Relaxed structures: Ag2PbP2O7

A uniaxial stress strained Ag2PbP2O7 along [100]. Positive strain is tensile. The atoms and the rest of the lattice relaxed, so that the only stress is the imposed one.

Ag2PbP2O7 (P-1), relaxed in PBEsol (VASP):
{"group": "P-1", "cell": {"a": 5.285, "b": 6.824, "c": 10.256, "alpha": 72.9, "beta": 88.49, "gamma": 69.09}, "sites": [["Ag", "2i", 0.2648, 0.0467, 0.1679], ["Ag", "2i", 0.3392, 0.7961, 0.9727], ["O", "2i", 0.0896, 0.199, 0.9428], ["O", "2i", 0.1675, 0.4032, 0.1996], ["O", "2i", 0.175, 0.2065, 0.4932], ["O", "2i", 0.1917, 0.3405, 0.6957], ["O", "2i", 0.1975, 0.7777, 0.3405], ["O", "2i", 0.2882, 0.9375, 0.7334], ["O", "2i", 0.3391, 0.4729, 0.8688], ["P", "2i", 0.1071, 0.169, 0.6406], ["P", "2i", 0.1074, 0.4042, 0.8366], ["Pb", "2i", 0.497, 0.3517, 0.3673]]}

Ag2PbP2O7 (P-1), -1% uniaxial strain along [100], relaxed in PBEsol (VASP):
{"group": "P-1", "cell": {"a": 5.23, "b": 6.812, "c": 10.286, "alpha": 73.26, "beta": 89.1, "gamma": 69.58}, "sites": [["Ag", "2i", 0.2622, 0.0462, 0.1659], ["Ag", "2i", 0.3356, 0.7952, 0.9695], ["O", "2i", 0.0923, 0.1992, 0.9411], ["O", "2i", 0.1655, 0.403, 0.1996], ["O", "2i", 0.1704, 0.2088, 0.4927], ["O", "2i", 0.1919, 0.3412, 0.6955], ["O", "2i", 0.2004, 0.7799, 0.3408], ["O", "2i", 0.2906, 0.939, 0.7311], ["O", "2i", 0.3454, 0.4729, 0.8688], ["P", "2i", 0.1058, 0.1695, 0.6398], ["P", "2i", 0.11, 0.4045, 0.8361], ["Pb", "2i", 0.4982, 0.3511, 0.3682]]}

Ag2PbP2O7 (P-1), -2% uniaxial strain along [100], relaxed in PBEsol (VASP):
{"group": "P-1", "cell": {"a": 5.178, "b": 6.803, "c": 10.316, "alpha": 73.58, "beta": 89.66, "gamma": 70.02}, "sites": [["Ag", "2i", 0.2598, 0.0457, 0.1641], ["Ag", "2i", 0.3327, 0.7946, 0.9666], ["O", "2i", 0.0945, 0.1995, 0.9396], ["O", "2i", 0.1637, 0.4027, 0.1997], ["O", "2i", 0.1663, 0.2105, 0.4923], ["O", "2i", 0.1917, 0.3417, 0.6954], ["O", "2i", 0.2036, 0.7819, 0.3413], ["O", "2i", 0.2922, 0.9401, 0.7293], ["O", "2i", 0.3514, 0.4727, 0.8687], ["P", "2i", 0.1043, 0.1697, 0.6391], ["P", "2i", 0.1122, 0.4047, 0.8357], ["Pb", "2i", 0.4995, 0.3504, 0.3692]]}

Ag2PbP2O7 (P-1), -3% uniaxial strain along [100], relaxed in PBEsol (VASP):
{"group": "P-1", "cell": {"a": 5.126, "b": 6.8, "c": 10.341, "alpha": 106.18, "beta": 90.05, "gamma": 109.64}, "sites": [["Ag", "2i", 0.2591, 0.9543, 0.1622], ["Ag", "2i", 0.3301, 0.2068, 0.9644], ["O", "2i", 0.0964, 0.8004, 0.9382], ["O", "2i", 0.1622, 0.7898, 0.4919], ["O", "2i", 0.1623, 0.5977, 0.1998], ["O", "2i", 0.1901, 0.6579, 0.6945], ["O", "2i", 0.2079, 0.2158, 0.3416], ["O", "2i", 0.2931, 0.0593, 0.7281], ["O", "2i", 0.3574, 0.5283, 0.8677], ["P", "2i", 0.102, 0.8308, 0.6385], ["P", "2i", 0.114, 0.5954, 0.8349], ["Pb", "2i", 0.499, 0.3488, 0.6296]]}

Ag2PbP2O7 (P-1), -3% uniaxial strain along [100], other dimensions held, relaxed in PBEsol (VASP):
{"group": "P-1", "cell": {"a": 5.126, "b": 6.797, "c": 10.257, "alpha": 72.89, "beta": 88.55, "gamma": 69.67}, "sites": [["Ag", "2i", 0.2668, 0.0451, 0.1617], ["Ag", "2i", 0.3375, 0.7874, 0.9695], ["O", "2i", 0.0918, 0.1999, 0.9381], ["O", "2i", 0.1624, 0.203, 0.4914], ["O", "2i", 0.1731, 0.3992, 0.2006], ["O", "2i", 0.1835, 0.3465, 0.6901], ["O", "2i", 0.2164, 0.7765, 0.3407], ["O", "2i", 0.2822, 0.9412, 0.7326], ["O", "2i", 0.3473, 0.4755, 0.8632], ["P", "2i", 0.0959, 0.1707, 0.6392], ["P", "2i", 0.1056, 0.4078, 0.8324], ["Pb", "2i", 0.4907, 0.6581, 0.627]]}
